Relaxed structures: SnSi6C7

Biaxial strain was applied to SnSi6C7 in the (0001) plane. Positive strain is tensile. Indices refer to the conventional cell of the ordered crystal (R3m). The atoms and the rest of the lattice relaxed, so that the only stress is the imposed one.

SnSi6C7 (R3m), +1% biaxial strain in the (0001) plane, relaxed in r2SCAN (VASP):
{"group": "R3m", "cell": {"a": 3.18, "c": 54.19}, "sites": [["C", "3a", 0, 0, 0.0328], ["C", "3a", 0, 0, 0.2275], ["C", "3a", 0, 0, 0.32], ["C", "3a", 0, 0, 0.469], ["C", "3a", 0, 0, 0.6072], ["C", "3a", 0, 0, 0.7448], ["C", "3a", 0, 0, 0.8481], ["Si", "3a", 0, 0, 0.1927], ["Si", "3a", 0, 0, 0.2852], ["Si", "3a", 0, 0, 0.5723], ["Si", "3a", 0, 0, 0.7108], ["Si", "3a", 0, 0, 0.8132], ["Si", "3a", 0, 0, 0.998], ["Sn", "3a", 0, 0, 0.4284]]}

SnSi6C7 (R3m), +1% biaxial strain in the (0001) plane, relaxed in PBEsol (VASP):
{"group": "R3m", "cell": {"a": 3.18, "c": 54.162}, "sites": [["C", "3a", 0, 0, 0.0329], ["C", "3a", 0, 0, 0.2275], ["C", "3a", 0, 0, 0.32], ["C", "3a", 0, 0, 0.4689], ["C", "3a", 0, 0, 0.6073], ["C", "3a", 0, 0, 0.7449], ["C", "3a", 0, 0, 0.848], ["Si", "3a", 0, 0, 0.1926], ["Si", "3a", 0, 0, 0.2852], ["Si", "3a", 0, 0, 0.5723], ["Si", "3a", 0, 0, 0.7108], ["Si", "3a", 0, 0, 0.8131], ["Si", "3a", 0, 0, 0.998], ["Sn", "3a", 0, 0, 0.4284]]}

SnSi6C7 (R3m), +2% biaxial strain in the (0001) plane, relaxed in r2SCAN (VASP):
{"group": "R3m", "cell": {"a": 3.212, "c": 54.083}, "sites": [["C", "3a", 0, 0, 0.152], ["C", "3a", 0, 0, 0.2551], ["C", "3a", 0, 0, 0.3927], ["C", "3a", 0, 0, 0.531], ["C", "3a", 0, 0, 0.6799], ["C", "3a", 0, 0, 0.7725], ["C", "3a", 0, 0, 0.9671], ["Si", "3a", 0, 0, 0.002], ["Si", "3a", 0, 0, 0.1869], ["Si", "3a", 0, 0, 0.2892], ["Si", "3a", 0, 0, 0.4277], ["Si", "3a", 0, 0, 0.7148], ["Si", "3a", 0, 0, 0.8074], ["Sn", "3a", 0, 0, 0.5718]]}

SnSi6C7 (R3m), +2% biaxial strain in the (0001) plane, relaxed in PBEsol (VASP):
{"group": "R3m", "cell": {"a": 3.212, "c": 54.037}, "sites": [["C", "3a", 0, 0, 0.033], ["C", "3a", 0, 0, 0.2276], ["C", "3a", 0, 0, 0.3201], ["C", "3a", 0, 0, 0.4689], ["C", "3a", 0, 0, 0.6073], ["C", "3a", 0, 0, 0.745], ["C", "3a", 0, 0, 0.848], ["Si", "3a", 0, 0, 0.1926], ["Si", "3a", 0, 0, 0.2851], ["Si", "3a", 0, 0, 0.5722], ["Si", "3a", 0, 0, 0.7108], ["Si", "3a", 0, 0, 0.813], ["Si", "3a", 0, 0, 0.998], ["Sn", "3a", 0, 0, 0.4283]]}

SnSi6C7 (R3m), +3% biaxial strain in the (0001) plane, relaxed in r2SCAN (VASP):
{"group": "R3m", "cell": {"a": 3.243, "c": 53.98}, "sites": [["C", "3a", 0, 0, 0.152], ["C", "3a", 0, 0, 0.255], ["C", "3a", 0, 0, 0.3927], ["C", "3a", 0, 0, 0.531], ["C", "3a", 0, 0, 0.6799], ["C", "3a", 0, 0, 0.7725], ["C", "3a", 0, 0, 0.967], ["Si", "3a", 0, 0, 0.002], ["Si", "3a", 0, 0, 0.187], ["Si", "3a", 0, 0, 0.2892], ["Si", "3a", 0, 0, 0.4278], ["Si", "3a", 0, 0, 0.7148], ["Si", "3a", 0, 0, 0.8074], ["Sn", "3a", 0, 0, 0.5719]]}

SnSi6C7 (R3m), +3% biaxial strain in the (0001) plane, relaxed in PBEsol (VASP):
{"group": "R3m", "cell": {"a": 3.243, "c": 53.918}, "sites": [["C", "3a", 0, 0, 0.0331], ["C", "3a", 0, 0, 0.2276], ["C", "3a", 0, 0, 0.3202], ["C", "3a", 0, 0, 0.4689], ["C", "3a", 0, 0, 0.6074], ["C", "3a", 0, 0, 0.7451], ["C", "3a", 0, 0, 0.848], ["Si", "3a", 0, 0, 0.1925], ["Si", "3a", 0, 0, 0.2851], ["Si", "3a", 0, 0, 0.5722], ["Si", "3a", 0, 0, 0.7108], ["Si", "3a", 0, 0, 0.8129], ["Si", "3a", 0, 0, 0.998], ["Sn", "3a", 0, 0, 0.4282]]}

SnSi6C7 (R3m), +3% biaxial strain in the (0001) plane, other dimensions held, relaxed in r2SCAN (VASP):
{"group": "R3m", "cell": {"a": 3.243, "c": 54.301}, "sites": [["C", "3a", 0, 0, 0.152], ["C", "3a", 0, 0, 0.255], ["C", "3a", 0, 0, 0.3927], ["C", "3a", 0, 0, 0.531], ["C", "3a", 0, 0, 0.6799], ["C", "3a", 0, 0, 0.7725], ["C", "3a", 0, 0, 0.967], ["Si", "3a", 0, 0, 0.0019], ["Si", "3a", 0, 0, 0.1869], ["Si", "3a", 0, 0, 0.2891], ["Si", "3a", 0, 0, 0.4277], ["Si", "3a", 0, 0, 0.7148], ["Si", "3a", 0, 0, 0.8074], ["Sn", "3a", 0, 0, 0.5719]]}

SnSi6C7 (R3m), +3% biaxial strain in the (0001) plane, other dimensions held, relaxed in PBEsol (VASP):
{"group": "R3m", "cell": {"a": 3.243, "c": 54.292}, "sites": [["C", "3a", 0, 0, 0.033], ["C", "3a", 0, 0, 0.2275], ["C", "3a", 0, 0, 0.3201], ["C", "3a", 0, 0, 0.4689], ["C", "3a", 0, 0, 0.6073], ["C", "3a", 0, 0, 0.7451], ["C", "3a", 0, 0, 0.848], ["Si", "3a", 0, 0, 0.1925], ["Si", "3a", 0, 0, 0.2852], ["Si", "3a", 0, 0, 0.5722], ["Si", "3a", 0, 0, 0.7109], ["Si", "3a", 0, 0, 0.813], ["Si", "3a", 0, 0, 0.998], ["Sn", "3a", 0, 0, 0.4282]]}
